Relaxed structures: Pt3CuAl2

Biaxial strain was applied to Pt3CuAl2 in the (0001) plane. Positive strain is tensile. The atoms and the rest of the lattice relaxed, so that the only stress is the imposed one.

Pt3CuAl2 (P3m1), relaxed in r2SCAN (our DFT code):
{"group": "P3m1", "cell": {"a": 2.833, "c": 12.658}, "sites": [["Al", "1a", 0, 0, 0.5914], ["Al", "1c", "2/3", "1/3", 0.4143], ["Cu", "1a", 0, 0, 0.9124], ["Pt", "1a", 0, 0, 0.2637], ["Pt", "1c", "2/3", "1/3", 0.0737], ["Pt", "1c", "2/3", "1/3", 0.7444]]}

Pt3CuAl2 (P3m1), relaxed in WC (GPAW):
{"group": "P3m1", "cell": {"a": 2.829, "c": 12.674}, "sites": [["Al", "1a", 0, 0, 0.5913], ["Al", "1c", "2/3", "1/3", 0.4139], ["Cu", "1a", 0, 0, 0.913], ["Pt", "1a", 0, 0, 0.262], ["Pt", "1c", "2/3", "1/3", 0.0745], ["Pt", "1c", "2/3", "1/3", 0.7453]]}

Pt3CuAl2 (P3m1), relaxed in r2SCAN+D3(BJ)-ATM (our DFT code):
{"group": "P3m1", "cell": {"a": 2.824, "c": 12.63}, "sites": [["Al", "1a", 0, 0, 0.591], ["Al", "1c", "2/3", "1/3", 0.4147], ["Cu", "1a", 0, 0, 0.9123], ["Pt", "1a", 0, 0, 0.2638], ["Pt", "1c", "2/3", "1/3", 0.0738], ["Pt", "1c", "2/3", "1/3", 0.7444]]}

Pt3CuAl2 (P3m1), relaxed in rMS-RPBEl (VASP):
{"group": "P3m1", "cell": {"a": 2.817, "c": 12.726}, "sites": [["Al", "1a", 0, 0, 0.5921], ["Al", "1c", "2/3", "1/3", 0.4134], ["Cu", "1a", 0, 0, 0.9127], ["Pt", "1a", 0, 0, 0.2615], ["Pt", "1c", "2/3", "1/3", 0.0746], ["Pt", "1c", "2/3", "1/3", 0.7458]]}

Pt3CuAl2 (P3m1), +1.2% biaxial strain in the (0001) plane, relaxed in r2SCAN (our DFT code):
{"group": "P3m1", "cell": {"a": 2.867, "c": 12.535}, "sites": [["Al", "1a", 0, 0, 0.5922], ["Al", "1c", "2/3", "1/3", 0.4137], ["Cu", "1a", 0, 0, 0.9125], ["Pt", "1a", 0, 0, 0.2633], ["Pt", "1c", "2/3", "1/3", 0.0735], ["Pt", "1c", "2/3", "1/3", 0.7448]]}

Pt3CuAl2 (P3m1), +1.2% biaxial strain in the (0001) plane, relaxed in PBEsol (our DFT code):
{"group": "P3m1", "cell": {"a": 2.851, "c": 12.527}, "sites": [["Al", "1a", 0, 0, 0.5923], ["Al", "1c", "2/3", "1/3", 0.4132], ["Cu", "1a", 0, 0, 0.913], ["Pt", "1a", 0, 0, 0.2615], ["Pt", "1c", "2/3", "1/3", 0.074], ["Pt", "1c", "2/3", "1/3", 0.746]]}

Pt3CuAl2 (P3m1), +1.2% biaxial strain in the (0001) plane, relaxed in WC (GPAW):
{"group": "P3m1", "cell": {"a": 2.863, "c": 12.549}, "sites": [["Al", "1a", 0, 0, 0.5921], ["Al", "1c", "2/3", "1/3", 0.4133], ["Cu", "1a", 0, 0, 0.913], ["Pt", "1a", 0, 0, 0.2616], ["Pt", "1c", "2/3", "1/3", 0.0743], ["Pt", "1c", "2/3", "1/3", 0.7457]]}

Pt3CuAl2 (P3m1), +1.2% biaxial strain in the (0001) plane, relaxed in r2SCAN+D3(BJ)-ATM (our DFT code):
{"group": "P3m1", "cell": {"a": 2.858, "c": 12.507}, "sites": [["Al", "1a", 0, 0, 0.5918], ["Al", "1c", "2/3", "1/3", 0.4141], ["Cu", "1a", 0, 0, 0.9124], ["Pt", "1a", 0, 0, 0.2634], ["Pt", "1c", "2/3", "1/3", 0.0736], ["Pt", "1c", "2/3", "1/3", 0.7448]]}

Pt3CuAl2 (P3m1), +1.2% biaxial strain in the (0001) plane, relaxed in rMS-RPBEl (VASP):
{"group": "P3m1", "cell": {"a": 2.851, "c": 12.606}, "sites": [["Al", "1a", 0, 0, 0.5928], ["Al", "1c", "2/3", "1/3", 0.4129], ["Cu", "1a", 0, 0, 0.9127], ["Pt", "1a", 0, 0, 0.2612], ["Pt", "1c", "2/3", "1/3", 0.0744], ["Pt", "1c", "2/3", "1/3", 0.7461]]}

Pt3CuAl2 (P3m1), +2.4% biaxial strain in the (0001) plane, relaxed in r2SCAN (our DFT code):
{"group": "P3m1", "cell": {"a": 2.901, "c": 12.419}, "sites": [["Al", "1a", 0, 0, 0.593], ["Al", "1c", "2/3", "1/3", 0.4129], ["Cu", "1a", 0, 0, 0.9127], ["Pt", "1a", 0, 0, 0.2629], ["Pt", "1c", "2/3", "1/3", 0.0733], ["Pt", "1c", "2/3", "1/3", 0.7453]]}

Pt3CuAl2 (P3m1), +2.4% biaxial strain in the (0001) plane, relaxed in PBEsol (our DFT code):
{"group": "P3m1", "cell": {"a": 2.885, "c": 12.411}, "sites": [["Al", "1a", 0, 0, 0.5931], ["Al", "1c", "2/3", "1/3", 0.4125], ["Cu", "1a", 0, 0, 0.9131], ["Pt", "1a", 0, 0, 0.2611], ["Pt", "1c", "2/3", "1/3", 0.0738], ["Pt", "1c", "2/3", "1/3", 0.7464]]}

Pt3CuAl2 (P3m1), +2.4% biaxial strain in the (0001) plane, relaxed in WC (GPAW):
{"group": "P3m1", "cell": {"a": 2.897, "c": 12.433}, "sites": [["Al", "1a", 0, 0, 0.5929], ["Al", "1c", "2/3", "1/3", 0.4125], ["Cu", "1a", 0, 0, 0.9132], ["Pt", "1a", 0, 0, 0.2612], ["Pt", "1c", "2/3", "1/3", 0.074], ["Pt", "1c", "2/3", "1/3", 0.7462]]}

Pt3CuAl2 (P3m1), +2.4% biaxial strain in the (0001) plane, relaxed in r2SCAN+D3(BJ)-ATM (our DFT code):
{"group": "P3m1", "cell": {"a": 2.892, "c": 12.391}, "sites": [["Al", "1a", 0, 0, 0.5926], ["Al", "1c", "2/3", "1/3", 0.4133], ["Cu", "1a", 0, 0, 0.9126], ["Pt", "1a", 0, 0, 0.2629], ["Pt", "1c", "2/3", "1/3", 0.0733], ["Pt", "1c", "2/3", "1/3", 0.7453]]}

Pt3CuAl2 (P3m1), +2.4% biaxial strain in the (0001) plane, relaxed in rMS-RPBEl (VASP):
{"group": "P3m1", "cell": {"a": 2.885, "c": 12.489}, "sites": [["Al", "1a", 0, 0, 0.5934], ["Al", "1c", "2/3", "1/3", 0.4121], ["Cu", "1a", 0, 0, 0.9131], ["Pt", "1a", 0, 0, 0.2606], ["Pt", "1c", "2/3", "1/3", 0.0743], ["Pt", "1c", "2/3", "1/3", 0.7466]]}

Pt3CuAl2 (P3m1), +3.6% biaxial strain in the (0001) plane, relaxed in r2SCAN (our DFT code):
{"group": "P3m1", "cell": {"a": 2.935, "c": 12.296}, "sites": [["Al", "1a", 0, 0, 0.5938], ["Al", "1c", "2/3", "1/3", 0.412], ["Cu", "1a", 0, 0, 0.913], ["Pt", "1a", 0, 0, 0.2624], ["Pt", "1c", "2/3", "1/3", 0.0729], ["Pt", "1c", "2/3", "1/3", 0.746]]}

Pt3CuAl2 (P3m1), +3.6% biaxial strain in the (0001) plane, relaxed in PBEsol (our DFT code):
{"group": "P3m1", "cell": {"a": 2.919, "c": 12.295}, "sites": [["Al", "1a", 0, 0, 0.5939], ["Al", "1c", "2/3", "1/3", 0.4116], ["Cu", "1a", 0, 0, 0.9133], ["Pt", "1a", 0, 0, 0.2606], ["Pt", "1c", "2/3", "1/3", 0.0735], ["Pt", "1c", "2/3", "1/3", 0.747]]}

Pt3CuAl2 (P3m1), +3.6% biaxial strain in the (0001) plane, relaxed in WC (GPAW):
{"group": "P3m1", "cell": {"a": 2.931, "c": 12.312}, "sites": [["Al", "1a", 0, 0, 0.5937], ["Al", "1c", "2/3", "1/3", 0.4117], ["Cu", "1a", 0, 0, 0.9134], ["Pt", "1a", 0, 0, 0.2607], ["Pt", "1c", "2/3", "1/3", 0.0737], ["Pt", "1c", "2/3", "1/3", 0.7468]]}

Pt3CuAl2 (P3m1), +3.6% biaxial strain in the (0001) plane, relaxed in r2SCAN+D3(BJ)-ATM (our DFT code):
{"group": "P3m1", "cell": {"a": 2.926, "c": 12.269}, "sites": [["Al", "1a", 0, 0, 0.5934], ["Al", "1c", "2/3", "1/3", 0.4125], ["Cu", "1a", 0, 0, 0.9128], ["Pt", "1a", 0, 0, 0.2624], ["Pt", "1c", "2/3", "1/3", 0.073], ["Pt", "1c", "2/3", "1/3", 0.7459]]}

Pt3CuAl2 (P3m1), +3.6% biaxial strain in the (0001) plane, relaxed in rMS-RPBEl (VASP):
{"group": "P3m1", "cell": {"a": 2.919, "c": 12.376}, "sites": [["Al", "1a", 0, 0, 0.5941], ["Al", "1c", "2/3", "1/3", 0.411], ["Cu", "1a", 0, 0, 0.9138], ["Pt", "1a", 0, 0, 0.2599], ["Pt", "1c", "2/3", "1/3", 0.0741], ["Pt", "1c", "2/3", "1/3", 0.7471]]}

Pt3CuAl2 (P3m1), +3.6% biaxial strain in the (0001) plane, relaxed in HSE06 (our DFT code):
{"group": "P3m1", "cell": {"a": 2.937, "c": 12.303}, "sites": [["Al", "1a", 0, 0, 0.5934], ["Al", "1c", "2/3", "1/3", 0.4115], ["Cu", "1a", 0, 0, 0.9132], ["Pt", "1a", 0, 0, 0.2632], ["Pt", "1c", "2/3", "1/3", 0.0751], ["Pt", "1c", "2/3", "1/3", 0.7436]]}

Pt3CuAl2 (P3m1), +3.6% biaxial strain in the (0001) plane, other dimensions held, relaxed in r2SCAN (our DFT code):
{"group": "P3m1", "cell": {"a": 2.935, "c": 12.659}, "sites": [["Al", "1a", 0, 0, 0.5944], ["Al", "1c", "2/3", "1/3", 0.4109], ["Cu", "1a", 0, 0, 0.9133], ["Pt", "1a", 0, 0, 0.2632], ["Pt", "1c", "2/3", "1/3", 0.0733], ["Pt", "1c", "2/3", "1/3", 0.7448]]}

Pt3CuAl2 (P3m1), +3.6% biaxial strain in the (0001) plane, other dimensions held, relaxed in PBEsol (our DFT code):
{"group": "P3m1", "cell": {"a": 2.919, "c": 12.651}, "sites": [["Al", "1a", 0, 0, 0.5948], ["Al", "1c", "2/3", "1/3", 0.4102], ["Cu", "1a", 0, 0, 0.9138], ["Pt", "1a", 0, 0, 0.2609], ["Pt", "1c", "2/3", "1/3", 0.074], ["Pt", "1c", "2/3", "1/3", 0.7463]]}

Pt3CuAl2 (P3m1), +3.6% biaxial strain in the (0001) plane, other dimensions held, relaxed in WC (GPAW):
{"group": "P3m1", "cell": {"a": 2.931, "c": 12.674}, "sites": [["Al", "1a", 0, 0, 0.5946], ["Al", "1c", "2/3", "1/3", 0.4103], ["Cu", "1a", 0, 0, 0.9138], ["Pt", "1a", 0, 0, 0.2611], ["Pt", "1c", "2/3", "1/3", 0.0742], ["Pt", "1c", "2/3", "1/3", 0.746]]}

Pt3CuAl2 (P3m1), +3.6% biaxial strain in the (0001) plane, other dimensions held, relaxed in r2SCAN+D3(BJ)-ATM (our DFT code):
{"group": "P3m1", "cell": {"a": 2.926, "c": 12.63}, "sites": [["Al", "1a", 0, 0, 0.594], ["Al", "1c", "2/3", "1/3", 0.4114], ["Cu", "1a", 0, 0, 0.9131], ["Pt", "1a", 0, 0, 0.2632], ["Pt", "1c", "2/3", "1/3", 0.0733], ["Pt", "1c", "2/3", "1/3", 0.7448]]}

Pt3CuAl2 (P3m1), +3.6% biaxial strain in the (0001) plane, other dimensions held, relaxed in rMS-RPBEl (VASP):
{"group": "P3m1", "cell": {"a": 2.919, "c": 12.726}, "sites": [["Al", "1a", 0, 0, 0.5948], ["Al", "1c", "2/3", "1/3", 0.4097], ["Cu", "1a", 0, 0, 0.9142], ["Pt", "1a", 0, 0, 0.2604], ["Pt", "1c", "2/3", "1/3", 0.0746], ["Pt", "1c", "2/3", "1/3", 0.7462]]}
